Relaxed structures: CsHS

In CsHS, every Cs atom was replaced by Na, K or Rb. Each began in the structure of CsHS, and the atoms and the lattice relaxed within its symmetry.

CsHS (R3m), relaxed in HSE06 (VASP):
{"group": "R3m", "cell": {"a": 5.499, "c": 11.011}, "sites": [["Cs", "3a", 0, 0, 0.9992], ["H", "3a", 0, 0, 0.3812], ["S", "3a", 0, 0, 0.5028]]}

CsHS (R3m), relaxed in PBEsol (Quantum ESPRESSO):
{"group": "R3m", "cell": {"a": 5.422, "c": 10.425}, "sites": [["Cs", "3a", 0, 0, 0.003], ["H", "3a", 0, 0, 0.375], ["S", "3a", 0, 0, 0.5053]]}

CsHS (R3m), relaxed in optPBE-vdW (VASP):
{"group": "R3m", "cell": {"a": 5.575, "c": 10.34}, "sites": [["Cs", "3a", 0, 0, 0.003], ["H", "3a", 0, 0, 0.3747], ["S", "3a", 0, 0, 0.5056]]}

NaHS (R3m), relaxed in r2SCAN (VASP):
{"group": "R3m", "cell": {"a": 4.42, "c": 8.945}, "sites": [["H", "3a", 0, 0, 0.3629], ["Na", "3a", 0, 0, 0.0071], ["S", "3a", 0, 0, 0.5133]]}

NaHS (R3m), relaxed in optPBE-vdW (VASP):
{"group": "R3m", "cell": {"a": 4.468, "c": 9.028}, "sites": [["H", "3a", 0, 0, 0.3647], ["Na", "3a", 0, 0, 0.004], ["S", "3a", 0, 0, 0.5146]]}

KHS (R3m), relaxed in PBEsol (Quantum ESPRESSO):
{"group": "R3m", "cell": {"a": 4.906, "c": 9.538}, "sites": [["H", "3a", 0, 0, 0.3673], ["K", "3a", 0, 0, 0.006], ["S", "3a", 0, 0, 0.51]]}

KHS (R3m), relaxed in optPBE-vdW (VASP):
{"group": "R3m", "cell": {"a": 4.988, "c": 9.776}, "sites": [["H", "3a", 0, 0, 0.37], ["K", "3a", 0, 0, 0.0048], ["S", "3a", 0, 0, 0.5085]]}

RbHS (R3m), relaxed in optPBE-vdW (VASP):
{"group": "R3m", "cell": {"a": 5.246, "c": 10.086}, "sites": [["H", "3a", 0, 0, 0.3727], ["Rb", "3a", 0, 0, 0.0038], ["S", "3a", 0, 0, 0.5068]]}

RbHS (R3m), held on the lattice of CsHS, relaxed in HSE06 (VASP):
{"group": "R3m", "cell": {"a": 5.499, "c": 10.997}, "sites": [["H", "3a", 0, 0, 0.3836], ["Rb", "3a", 0, 0, 0.9941], ["S", "3a", 0, 0, 0.5055]]}

RbHS (R3m), held on the lattice of CsHS, relaxed in PBEsol (Quantum ESPRESSO):
{"group": "R3m", "cell": {"a": 5.422, "c": 10.425}, "sites": [["H", "3a", 0, 0, 0.3768], ["Rb", "3a", 0, 0, 0.9991], ["S", "3a", 0, 0, 0.5073]]}

RbHS (R3m), held on the lattice of CsHS, relaxed in r2SCAN (VASP):
{"group": "R3m", "cell": {"a": 5.53, "c": 10.577}, "sites": [["H", "3a", 0, 0, 0.3784], ["Rb", "3a", 0, 0, 0.9994], ["S", "3a", 0, 0, 0.5055]]}

RbHS (R3m), held on the lattice of CsHS, relaxed in optPBE-vdW (VASP):
{"group": "R3m", "cell": {"a": 5.575, "c": 10.34}, "sites": [["H", "3a", 0, 0, 0.3761], ["Rb", "3a", 0, 0, 0.0001], ["S", "3a", 0, 0, 0.5071]]}
